Relaxed structures: ZnS

In ZnS, a fraction x of the S atoms was replaced by Se. Every composition used one cell of 8 atoms with 4 of these sites, and the atoms and the lattice relaxed.

Zn4SeS3 (P-43m), relaxed in LDA (VASP):
{"group": "P-43m", "cell": {"a": 5.373}, "sites": [["S", "3c", 0, 0.5, 0.5], ["Se", "1a", 0, 0, 0], ["Zn", "4e", 0.2567, 0.2567, 0.7433]]}

Zn2SeS (P-4m2), relaxed in LDA (VASP):
{"group": "P-4m2", "cell": {"a": 3.847, "c": 5.442}, "sites": [["S", "1a", 0, 0, 0], ["Se", "1c", 0.5, 0.5, 0.5], ["Zn", "2g", 0, 0.5, 0.2368]]}

Zn4Se3S (P-43m), relaxed in LDA (VASP):
{"group": "P-43m", "cell": {"a": 5.509}, "sites": [["S", "1b", 0.5, 0.5, 0.5], ["Se", "3d", 0, 0, 0.5], ["Zn", "4e", 0.2567, 0.2567, 0.2567]]}
